Relaxed structures: VTa4NbC6

In VTa4NbC6, one V atom in 4 was replaced by Ti or Mn. All runs used one cell of 48 atoms, in which the atoms and the lattice relaxed.

VTa4NbC6 (P3m1), relaxed in r2SCAN:
{"group": "P3m1", "cell": {"a": 3.132, "c": 15.254}, "sites": [["C", "1a", 0, 0, 0.0902], ["C", "1a", 0, 0, 0.5814], ["C", "1b", "1/3", "2/3", 0.2434], ["C", "1b", "1/3", "2/3", 0.7499], ["C", "1c", "2/3", "1/3", 0.4111], ["C", "1c", "2/3", "1/3", 0.9238], ["Nb", "1a", 0, 0, 0.836], ["Ta", "1a", 0, 0, 0.3249], ["Ta", "1b", "1/3", "2/3", 0.0082], ["Ta", "1b", "1/3", "2/3", 0.497], ["Ta", "1c", "2/3", "1/3", 0.6667], ["V", "1c", "2/3", "1/3", 0.1674]]}

VTa4NbC6 (P3m1), relaxed in PBEsol:
{"group": "P3m1", "cell": {"a": 3.114, "c": 15.163}, "sites": [["C", "1a", 0, 0, 0.2495], ["C", "1a", 0, 0, 0.7576], ["C", "1b", "1/3", "2/3", 0.0764], ["C", "1b", "1/3", "2/3", 0.5892], ["C", "1c", "2/3", "1/3", 0.4185], ["C", "1c", "2/3", "1/3", 0.909], ["Nb", "1c", "2/3", "1/3", 0.1638], ["Ta", "1a", 0, 0, 0.5031], ["Ta", "1a", 0, 0, 0.9918], ["Ta", "1b", "1/3", "2/3", 0.3332], ["Ta", "1c", "2/3", "1/3", 0.6751], ["V", "1b", "1/3", "2/3", 0.8328]]}

VTa4NbC6 (P3m1), relaxed in r2SCAN+rVV10:
{"group": "P3m1", "cell": {"a": 3.126, "c": 15.227}, "sites": [["C", "1a", 0, 0, 0.2501], ["C", "1a", 0, 0, 0.7567], ["C", "1b", "1/3", "2/3", 0.0762], ["C", "1b", "1/3", "2/3", 0.5889], ["C", "1c", "2/3", "1/3", 0.4186], ["C", "1c", "2/3", "1/3", 0.9096], ["Nb", "1c", "2/3", "1/3", 0.164], ["Ta", "1a", 0, 0, 0.503], ["Ta", "1a", 0, 0, 0.9918], ["Ta", "1b", "1/3", "2/3", 0.3334], ["Ta", "1c", "2/3", "1/3", 0.6751], ["V", "1b", "1/3", "2/3", 0.8326]]}

VTa4NbC6 (P3m1), relaxed in HSE06:
{"group": "P3m1", "cell": {"a": 3.118, "c": 15.181}, "sites": [["C", "1a", 0, 0, 0.2494], ["C", "1a", 0, 0, 0.7577], ["C", "1b", "1/3", "2/3", 0.0763], ["C", "1b", "1/3", "2/3", 0.5893], ["C", "1c", "2/3", "1/3", 0.4184], ["C", "1c", "2/3", "1/3", 0.9091], ["Nb", "1c", "2/3", "1/3", 0.1638], ["Ta", "1a", 0, 0, 0.503], ["Ta", "1a", 0, 0, 0.9915], ["Ta", "1b", "1/3", "2/3", 0.333], ["Ta", "1c", "2/3", "1/3", 0.6758], ["V", "1b", "1/3", "2/3", 0.8328]]}

VTa4NbC6 (P3m1), relaxed in HSEsol:
{"group": "P3m1", "cell": {"a": 3.102, "c": 15.104}, "sites": [["C", "1a", 0, 0, 0.0913], ["C", "1a", 0, 0, 0.5815], ["C", "1b", "1/3", "2/3", 0.242], ["C", "1b", "1/3", "2/3", 0.7507], ["C", "1c", "2/3", "1/3", 0.4105], ["C", "1c", "2/3", "1/3", 0.9238], ["Nb", "1a", 0, 0, 0.8363], ["Ta", "1a", 0, 0, 0.3242], ["Ta", "1b", "1/3", "2/3", 0.0086], ["Ta", "1b", "1/3", "2/3", 0.4969], ["Ta", "1c", "2/3", "1/3", 0.6669], ["V", "1c", "2/3", "1/3", 0.1672]]}

Ti substituting for V in VTa4NbC6 (P3m1), 1 in 4, relaxed in r2SCAN:
{"group": "P3m1", "cell": {"a": 6.271, "c": 15.289}, "sites": [["C", "1a", 0, 0, 0.4123], ["C", "1a", 0, 0, 0.9231], ["C", "1b", "1/3", "2/3", 0.2438], ["C", "1b", "1/3", "2/3", 0.7494], ["C", "1c", "2/3", "1/3", 0.0887], ["C", "1c", "2/3", "1/3", 0.5816], ["C", "3d", 0.0008, 0.5004, 0.9228], ["C", "3d", 0.0015, 0.5007, 0.4119], ["C", "3d", 0.1668, 0.3335, 0.5817], ["C", "3d", 0.1675, 0.335, 0.089], ["C", "3d", 0.3328, 0.1664, 0.7498], ["C", "3d", 0.3356, 0.1678, 0.2449], ["Nb", "1c", "2/3", "1/3", 0.835], ["Nb", "3d", 0.1669, 0.3338, 0.8358], ["Ta", "1a", 0, 0, 0.6667], ["Ta", "1b", "1/3", "2/3", 0.0093], ["Ta", "1b", "1/3", "2/3", 0.4973], ["Ta", "1c", "2/3", "1/3", 0.3275], ["Ta", "3d", 0.1666, 0.3333, 0.3255], ["Ta", "3d", 0.334, 0.167, 0.4976], ["Ta", "3d", 0.3359, 0.1679, 0.0063], ["Ta", "3d", 0.5006, 0.0012, 0.6665], ["Ti", "1a", 0, 0, 0.166], ["V", "3d", 0.5074, 0.0148, 0.1681]]}

Ti substituting for V in VTa4NbC6 (P3m1), 1 in 4, relaxed in PBEsol:
{"group": "P3m1", "cell": {"a": 6.235, "c": 15.199}, "sites": [["C", "1a", 0, 0, 0.412], ["C", "1a", 0, 0, 0.923], ["C", "1b", "1/3", "2/3", 0.2425], ["C", "1b", "1/3", "2/3", 0.75], ["C", "1c", "2/3", "1/3", 0.0895], ["C", "1c", "2/3", "1/3", 0.5817], ["C", "3d", 0.0005, 0.5002, 0.9226], ["C", "3d", 0.0013, 0.5007, 0.4116], ["C", "3d", 0.1668, 0.3335, 0.5818], ["C", "3d", 0.1679, 0.3358, 0.0897], ["C", "3d", 0.333, 0.1665, 0.7503], ["C", "3d", 0.3359, 0.1679, 0.2441], ["Nb", "1c", "2/3", "1/3", 0.8356], ["Nb", "3d", 0.1668, 0.3337, 0.8359], ["Ta", "1a", 0, 0, 0.6667], ["Ta", "1b", "1/3", "2/3", 0.0082], ["Ta", "1b", "1/3", "2/3", 0.4973], ["Ta", "1c", "2/3", "1/3", 0.3272], ["Ta", "3d", 0.1666, 0.3332, 0.3256], ["Ta", "3d", 0.3337, 0.1668, 0.4974], ["Ta", "3d", 0.3353, 0.1677, 0.0066], ["Ta", "3d", 0.5004, 0.0008, 0.6667], ["Ti", "1a", 0, 0, 0.1663], ["V", "3d", 0.5057, 0.0113, 0.1676]]}

Ti substituting for V in VTa4NbC6 (P3m1), 1 in 4, relaxed in r2SCAN+rVV10:
{"group": "P3m1", "cell": {"a": 6.26, "c": 15.263}, "sites": [["C", "1a", 0, 0, 0.4123], ["C", "1a", 0, 0, 0.9231], ["C", "1b", "1/3", "2/3", 0.2436], ["C", "1b", "1/3", "2/3", 0.7495], ["C", "1c", "2/3", "1/3", 0.089], ["C", "1c", "2/3", "1/3", 0.5816], ["C", "3d", 0.0006, 0.5003, 0.9227], ["C", "3d", 0.0014, 0.5007, 0.4119], ["C", "3d", 0.1667, 0.3335, 0.5817], ["C", "3d", 0.1676, 0.3352, 0.0891], ["C", "3d", 0.3328, 0.1664, 0.7498], ["C", "3d", 0.3356, 0.1678, 0.2449], ["Nb", "1c", "2/3", "1/3", 0.8351], ["Nb", "3d", 0.167, 0.3339, 0.8358], ["Ta", "1a", 0, 0, 0.6667], ["Ta", "1b", "1/3", "2/3", 0.0089], ["Ta", "1b", "1/3", "2/3", 0.4973], ["Ta", "1c", "2/3", "1/3", 0.3274], ["Ta", "3d", 0.1666, 0.3332, 0.3256], ["Ta", "3d", 0.3337, 0.1668, 0.4975], ["Ta", "3d", 0.3357, 0.1679, 0.0064], ["Ta", "3d", 0.5004, 0.0008, 0.6665], ["Ti", "1a", 0, 0, 0.1661], ["V", "3d", 0.5067, 0.0133, 0.1679]]}

Ti substituting for V in VTa4NbC6 (P3m1), 1 in 4, relaxed in HSE06:
{"group": "P3m1", "cell": {"a": 6.246, "c": 15.217}, "sites": [["C", "1a", 0, 0, 0.4122], ["C", "1a", 0, 0, 0.9233], ["C", "1b", "1/3", "2/3", 0.2426], ["C", "1b", "1/3", "2/3", 0.75], ["C", "1c", "2/3", "1/3", 0.0886], ["C", "1c", "2/3", "1/3", 0.5815], ["C", "3d", 0.0014, 0.5007, 0.9225], ["C", "3d", 0.0021, 0.501, 0.4114], ["C", "3d", 0.1669, 0.3338, 0.5819], ["C", "3d", 0.1676, 0.3351, 0.0897], ["C", "3d", 0.3325, 0.1663, 0.7505], ["C", "3d", 0.3358, 0.1679, 0.2441], ["Nb", "1c", "2/3", "1/3", 0.8354], ["Nb", "3d", 0.1662, 0.3324, 0.8359], ["Ta", "1a", 0, 0, 0.6668], ["Ta", "1b", "1/3", "2/3", 0.0098], ["Ta", "1b", "1/3", "2/3", 0.4973], ["Ta", "1c", "2/3", "1/3", 0.3275], ["Ta", "3d", 0.1667, 0.3333, 0.3246], ["Ta", "3d", 0.335, 0.1675, 0.4977], ["Ta", "3d", 0.3363, 0.1681, 0.0065], ["Ta", "3d", 0.5014, 0.0029, 0.6669], ["Ti", "1a", 0, 0, 0.1656], ["V", "3d", 0.5106, 0.0213, 0.168]]}

Ti substituting for V in VTa4NbC6 (P3m1), 1 in 4, relaxed in HSEsol:
{"group": "P3m1", "cell": {"a": 6.215, "c": 15.139}, "sites": [["C", "1a", 0, 0, 0.412], ["C", "1a", 0, 0, 0.9234], ["C", "1b", "1/3", "2/3", 0.2421], ["C", "1b", "1/3", "2/3", 0.7501], ["C", "1c", "2/3", "1/3", 0.089], ["C", "1c", "2/3", "1/3", 0.5815], ["C", "3d", 0.0013, 0.5007, 0.9227], ["C", "3d", 0.0021, 0.501, 0.4113], ["C", "3d", 0.1669, 0.3338, 0.5819], ["C", "3d", 0.1677, 0.3354, 0.0901], ["C", "3d", 0.3326, 0.1663, 0.7506], ["C", "3d", 0.336, 0.168, 0.2438], ["Nb", "1c", "2/3", "1/3", 0.8355], ["Nb", "3d", 0.1663, 0.3327, 0.8359], ["Ta", "1a", 0, 0, 0.6667], ["Ta", "1b", "1/3", "2/3", 0.0097], ["Ta", "1b", "1/3", "2/3", 0.4972], ["Ta", "1c", "2/3", "1/3", 0.3273], ["Ta", "3d", 0.1666, 0.3333, 0.3245], ["Ta", "3d", 0.3349, 0.1674, 0.4976], ["Ta", "3d", 0.3363, 0.1681, 0.0068], ["Ta", "3d", 0.5013, 0.0026, 0.6668], ["Ti", "1a", 0, 0, 0.1658], ["V", "3d", 0.5103, 0.0205, 0.1679]]}

Mn substituting for V in VTa4NbC6 (P3m1), 1 in 4, spin-polarized, relaxed in r2SCAN:
{"group": "P3m1", "cell": {"a": 6.277, "c": 15.221}, "sites": [["C", "1a", 0, 0, 0.4115], ["C", "1a", 0, 0, 0.9233], ["C", "1b", "1/3", "2/3", 0.2435], ["C", "1b", "1/3", "2/3", 0.7499], ["C", "1c", "2/3", "1/3", 0.0901], ["C", "1c", "2/3", "1/3", 0.5814], ["C", "3d", 0.0008, 0.5004, 0.9238], ["C", "3d", 0.1656, 0.3311, 0.0903], ["C", "3d", 0.1668, 0.3337, 0.5814], ["C", "3d", 0.331, 0.1655, 0.2432], ["C", "3d", 0.3337, 0.1668, 0.7499], ["C", "3d", 0.5003, 0.0006, 0.411], ["Mn", "1a", 0, 0, 0.1665], ["Nb", "1c", "2/3", "1/3", 0.8372], ["Nb", "3d", 0.167, 0.3341, 0.836], ["Ta", "1a", 0, 0, 0.6668], ["Ta", "1b", "1/3", "2/3", 0.0069], ["Ta", "1b", "1/3", "2/3", 0.4955], ["Ta", "1c", "2/3", "1/3", 0.3274], ["Ta", "3d", 0.0004, 0.5002, 0.6666], ["Ta", "3d", 0.1664, 0.3327, 0.325], ["Ta", "3d", 0.3331, 0.1666, 0.4971], ["Ta", "3d", 0.3331, 0.1666, 0.008], ["V", "3d", 0.5014, 0.0027, 0.1676]]}

Mn substituting for V in VTa4NbC6 (P3m1), 1 in 4, spin-polarized, relaxed in PBEsol:
{"group": "P3m1", "cell": {"a": 6.235, "c": 15.107}, "sites": [["C", "1a", 0, 0, 0.4105], ["C", "1a", 0, 0, 0.9244], ["C", "1b", "1/3", "2/3", 0.2416], ["C", "1b", "1/3", "2/3", 0.7507], ["C", "1c", "2/3", "1/3", 0.0906], ["C", "1c", "2/3", "1/3", 0.5811], ["C", "3d", 0.0008, 0.5004, 0.41], ["C", "3d", 0.0013, 0.5007, 0.9245], ["C", "3d", 0.1655, 0.331, 0.0927], ["C", "3d", 0.1669, 0.3338, 0.5812], ["C", "3d", 0.331, 0.1655, 0.2408], ["C", "3d", 0.3336, 0.1668, 0.7508], ["Mn", "1a", 0, 0, 0.165], ["Nb", "1c", "2/3", "1/3", 0.8374], ["Nb", "3d", 0.1664, 0.3328, 0.8365], ["Ta", "1a", 0, 0, 0.6667], ["Ta", "1b", "1/3", "2/3", 0.0093], ["Ta", "1b", "1/3", "2/3", 0.4953], ["Ta", "1c", "2/3", "1/3", 0.3267], ["Ta", "3d", 0.1657, 0.3313, 0.3231], ["Ta", "3d", 0.3331, 0.1666, 0.4967], ["Ta", "3d", 0.3332, 0.1666, 0.009], ["Ta", "3d", 0.5003, 0.0006, 0.6667], ["V", "3d", 0.5052, 0.0105, 0.1681]]}

Mn substituting for V in VTa4NbC6 (P3m1), 1 in 4, spin-polarized, relaxed in r2SCAN+rVV10:
{"group": "P3m1", "cell": {"a": 6.266, "c": 15.191}, "sites": [["C", "1a", 0, 0, 0.4113], ["C", "1a", 0, 0, 0.9234], ["C", "1b", "1/3", "2/3", 0.2434], ["C", "1b", "1/3", "2/3", 0.75], ["C", "1c", "2/3", "1/3", 0.0903], ["C", "1c", "2/3", "1/3", 0.5814], ["C", "3d", 0.0008, 0.5004, 0.9239], ["C", "3d", 0.1655, 0.3309, 0.0907], ["C", "3d", 0.1668, 0.3337, 0.5814], ["C", "3d", 0.3308, 0.1654, 0.2429], ["C", "3d", 0.3337, 0.1668, 0.75], ["C", "3d", 0.5003, 0.0006, 0.4109], ["Mn", "1a", 0, 0, 0.1666], ["Nb", "1c", "2/3", "1/3", 0.8373], ["Nb", "3d", 0.1669, 0.3338, 0.836], ["Ta", "1a", 0, 0, 0.6666], ["Ta", "1b", "1/3", "2/3", 0.007], ["Ta", "1b", "1/3", "2/3", 0.4955], ["Ta", "1c", "2/3", "1/3", 0.3269], ["Ta", "3d", 0.0002, 0.5001, 0.6666], ["Ta", "3d", 0.1664, 0.3328, 0.325], ["Ta", "3d", 0.3331, 0.1665, 0.0082], ["Ta", "3d", 0.3332, 0.1666, 0.497], ["V", "3d", 0.5007, 0.0015, 0.1674]]}

Mn substituting for V in VTa4NbC6 (P3m1), 1 in 4, spin-polarized, relaxed in HSE06 (doubtful):
{"group": "P3m1", "cell": {"a": 6.262, "c": 15.18}, "sites": [["C", "1a", 0, 0, 0.4119], ["C", "1a", 0, 0, 0.9221], ["C", "1b", "1/3", "2/3", 0.243], ["C", "1b", "1/3", "2/3", 0.7503], ["C", "1c", "2/3", "1/3", 0.0903], ["C", "1c", "2/3", "1/3", 0.5821], ["C", "3d", 0.0004, 0.5002, 0.9225], ["C", "3d", 0.1666, 0.3332, 0.0882], ["C", "3d", 0.1668, 0.3336, 0.5819], ["C", "3d", 0.3331, 0.1666, 0.2451], ["C", "3d", 0.3338, 0.1669, 0.7504], ["C", "3d", 0.5002, 0.0004, 0.4119], ["Mn", "1a", 0, 0, 0.1663], ["Nb", "1c", "2/3", "1/3", 0.8368], ["Nb", "3d", 0.1678, 0.3356, 0.8356], ["Ta", "1a", 0, 0, 0.6673], ["Ta", "1b", "1/3", "2/3", 0.0056], ["Ta", "1b", "1/3", "2/3", 0.4962], ["Ta", "1c", "2/3", "1/3", 0.3279], ["Ta", "3d", 0.0014, 0.5007, 0.667], ["Ta", "3d", 0.1662, 0.3324, 0.3259], ["Ta", "3d", 0.3328, 0.1664, 0.4975], ["Ta", "3d", 0.3332, 0.1666, 0.007], ["V", "3d", 0.5005, 0.001, 0.1671]]}

Mn substituting for V in VTa4NbC6 (P3m1), 1 in 4, spin-polarized, relaxed in HSEsol:
{"group": "P3m1", "cell": {"a": 6.227, "c": 15.088}, "sites": [["C", "1a", 0, 0, 0.4113], ["C", "1a", 0, 0, 0.9224], ["C", "1b", "1/3", "2/3", 0.2425], ["C", "1b", "1/3", "2/3", 0.7505], ["C", "1c", "2/3", "1/3", 0.0909], ["C", "1c", "2/3", "1/3", 0.5819], ["C", "3d", 0.0006, 0.5003, 0.923], ["C", "3d", 0.1659, 0.3318, 0.0896], ["C", "3d", 0.1668, 0.3335, 0.5817], ["C", "3d", 0.3318, 0.1659, 0.2438], ["C", "3d", 0.3338, 0.1669, 0.7505], ["C", "3d", 0.5005, 0.0009, 0.4114], ["Mn", "1a", 0, 0, 0.1664], ["Nb", "1c", "2/3", "1/3", 0.8369], ["Nb", "3d", 0.1683, 0.3366, 0.8359], ["Ta", "1a", 0, 0, 0.6674], ["Ta", "1b", "1/3", "2/3", 0.0064], ["Ta", "1b", "1/3", "2/3", 0.4957], ["Ta", "1c", "2/3", "1/3", 0.3273], ["Ta", "3d", 0.0025, 0.5012, 0.6669], ["Ta", "3d", 0.1663, 0.3325, 0.3255], ["Ta", "3d", 0.332, 0.166, 0.4972], ["Ta", "3d", 0.3337, 0.1669, 0.0075], ["V", "3d", 0.5008, 0.0016, 0.167]]}
